Relaxed structures: InGaAsSb

One point defect at a time was put into InGaAsSb: Ga vacancy; As vacancy; Sb-on-As antisite. The perfect cell has 32 atoms. Its lattice was held, and the atoms relaxed.

A neutral Ga vacancy in InGaAsSb (Pmn21), 32-atom cell, relaxed in r2SCAN:
31
Lattice="-8.6197 0 6.0734 8.6197 0 6.0734 0 8.7184 6.0734" pbc="T T T"
Sb 0 1.196 1.418
In -2.192 1.348 3.233
In 2.192 1.348 3.233
As -2.12 3.474 4.769
As 2.12 3.474 4.769
Ga -4.307 3.444 5.906
Ga 4.307 3.444 5.906
In 0 7.314 6.251
Sb 0 1.622 7.195
Sb -4.289 1.241 7.452
Sb 4.289 1.241 7.452
As 0 5.043 7.636
As -4.279 5.235 7.672
As 4.279 5.235 7.672
Ga -2.084 5.25 9.013
Ga 2.084 5.25 9.013
Ga -6.418 5.184 9.058
Ga 6.418 5.184 9.058
In -2.021 1.287 9.168
In 2.021 1.287 9.168
Sb -6.497 7.472 10.457
Sb -2.122 7.491 10.509
Sb 2.122 7.491 10.509
Sb 6.497 7.472 10.457
As -2.122 3.443 10.723
As 2.122 3.443 10.723
Ga 0 3.447 12.092
In -4.33 7.434 12.264
In 4.33 7.434 12.264
In 0 7.563 12.397
As 0 5.264 13.796

A neutral Ga vacancy in InGaAsSb (Pmn21), 32-atom cell, relaxed in PBEsol:
31
Lattice="-8.5922 0 6.0352 8.5922 0 6.0352 0 8.6891 6.0352" pbc="T T T"
Sb 0 1.189 1.429
In -2.195 1.345 3.231
In 2.195 1.345 3.231
As -2.072 3.453 4.791
As 2.072 3.453 4.791
Ga -4.292 3.42 5.871
Ga 4.292 3.42 5.871
In 0 7.289 6.23
Sb 0 1.74 7.032
Sb -4.274 1.225 7.416
Sb 4.274 1.225 7.416
As 0 4.968 7.532
As -4.272 5.207 7.639
As 4.272 5.207 7.639
Ga -2.061 5.229 8.938
Ga 2.061 5.229 8.938
Ga -6.413 5.158 9.019
Ga 6.413 5.158 9.019
In -1.961 1.287 9.07
In 1.961 1.287 9.07
Sb -6.486 7.461 10.385
Sb -2.093 7.459 10.445
Sb 2.093 7.459 10.445
Sb 6.486 7.461 10.385
As -2.114 3.422 10.651
As 2.114 3.422 10.651
Ga 0 3.435 12.02
In -4.31 7.399 12.179
In 4.31 7.399 12.179
In 0 7.588 12.361
As 0 5.258 13.715

A neutral As vacancy in InGaAsSb (Pmn21), 32-atom cell, relaxed in r2SCAN:
31
Lattice="-8.6197 0 6.0734 8.6197 0 6.0734 0 8.7184 6.0734" pbc="T T T"
Sb 0.495 1.177 1.529
In -1.927 1.17 3.091
As -2.255 3.33 4.606
In 2.155 3.441 4.715
Ga -4.402 3.263 5.954
Ga -0.191 3.359 5.968
Ga 4.501 3.359 5.968
In 0.046 7.441 6.219
Sb -0.128 1.119 7.421
Sb 4.438 1.119 7.421
Sb -4.805 1.177 7.602
As -4.287 5.174 7.557
As -0.017 5.197 7.658
As 4.327 5.197 7.658
Ga -6.465 5.277 8.748
Ga -2.158 5.213 9.02
Ga 6.468 5.213 9.02
In 2.155 1.183 9.115
Ga 2.155 5.285 9.051
In -2.382 1.17 9.164
Sb 2.155 7.682 10.206
Sb -6.465 7.335 10.429
Sb -2.188 7.42 10.505
Sb 6.497 7.42 10.505
As 2.155 3.373 10.62
As -2.055 3.33 10.68
Ga 0.092 3.263 12.028
In 0.112 7.366 12.097
In 4.198 7.366 12.097
In -4.356 7.441 12.293
As -0.023 5.174 13.631

A neutral As vacancy in InGaAsSb (Pmn21), 32-atom cell, relaxed in PBEsol:
31
Lattice="-8.5922 0 6.0352 8.5922 0 6.0352 0 8.6891 6.0352" pbc="T T T"
Sb 0.513 1.174 1.587
In -1.942 1.163 3.061
As -2.262 3.312 4.576
In 2.148 3.356 4.623
Ga -4.39 3.231 5.939
Ga -0.188 3.342 5.909
Ga 4.484 3.342 5.909
In 0.044 7.437 6.211
Sb -0.11 1.109 7.363
Sb 4.406 1.109 7.363
As -4.27 5.163 7.507
Sb -4.809 1.174 7.623
As -0.01 5.173 7.602
As 4.306 5.173 7.602
Ga -6.444 5.279 8.693
Ga -2.149 5.197 8.962
Ga 6.445 5.197 8.962
Ga 2.148 5.273 8.986
In -2.355 1.163 9.097
In 2.148 1.184 9.067
Sb 2.148 7.709 10.074
Sb -6.444 7.323 10.384
Sb -2.187 7.4 10.445
Sb 6.483 7.4 10.445
As -2.034 3.312 10.611
As 2.148 3.367 10.568
Ga 0.094 3.231 11.974
In 0.135 7.341 11.999
In 4.162 7.341 11.999
In -4.34 7.437 12.246
As -0.026 5.163 13.542

A neutral Sb-on-As antisite in InGaAsSb (Pmn21), 32-atom cell, relaxed in r2SCAN:
32
Lattice="-8.6197 0 6.0734 8.6197 0 6.0734 0 8.7184 6.0734" pbc="T T T"
Sb -0.026 1.223 1.361
In 2.155 1.163 3.061
In -2.142 1.277 3.167
Sb 2.155 3.442 4.656
As -2.191 3.465 4.651
Ga -4.327 3.449 5.995
Ga -0.117 3.443 6.066
Ga 4.427 3.443 6.066
In -0.004 7.426 6.176
Sb -4.284 1.223 7.435
Sb -0.021 1.225 7.491
Sb 4.33 1.225 7.491
As -4.297 5.28 7.661
As -0.019 5.27 7.713
As 4.329 5.27 7.713
Ga -6.465 5.363 8.948
Ga -2.162 5.289 9.045
Ga 2.155 5.256 9.042
Ga 6.472 5.289 9.045
In -2.168 1.277 9.24
In 2.155 1.29 9.22
Sb 2.155 7.447 10.506
Sb -6.465 7.507 10.494
Sb -2.161 7.487 10.498
Sb 6.471 7.487 10.498
As -2.118 3.465 10.724
As 2.155 3.452 10.725
Ga 0.017 3.449 12.068
In -4.306 7.426 12.249
In -0.015 7.454 12.244
In 4.325 7.454 12.244
As -0.013 5.28 13.734

A neutral Sb-on-As antisite in InGaAsSb (Pmn21), 32-atom cell, relaxed in PBEsol:
32
Lattice="-8.5922 0 6.0352 8.5922 0 6.0352 0 8.6891 6.0352" pbc="T T T"
Sb -0.027 1.215 1.351
In 2.148 1.163 3.042
In -2.136 1.275 3.149
Sb 2.148 3.432 4.631
As -2.186 3.455 4.622
Ga -4.314 3.436 5.955
Ga -0.118 3.429 6.026
Ga 4.415 3.429 6.026
In -0.003 7.397 6.139
Sb -4.269 1.215 7.386
Sb -0.02 1.217 7.443
Sb 4.316 1.217 7.443
As -4.283 5.261 7.615
As -0.018 5.252 7.667
As 4.314 5.252 7.667
Ga -6.444 5.346 8.89
Ga 2.148 5.24 8.981
Ga -2.156 5.274 8.985
Ga 6.452 5.274 8.985
In -2.16 1.275 9.184
In 2.148 1.287 9.164
Sb 2.148 7.425 10.439
Sb -6.444 7.484 10.428
Sb -2.155 7.467 10.431
Sb 6.452 7.467 10.431
As 2.148 3.442 10.66
As -2.11 3.455 10.657
Ga 0.018 3.436 11.99
In -4.293 7.397 12.174
In -0.016 7.427 12.168
In 4.312 7.427 12.168
As -0.013 5.261 13.651
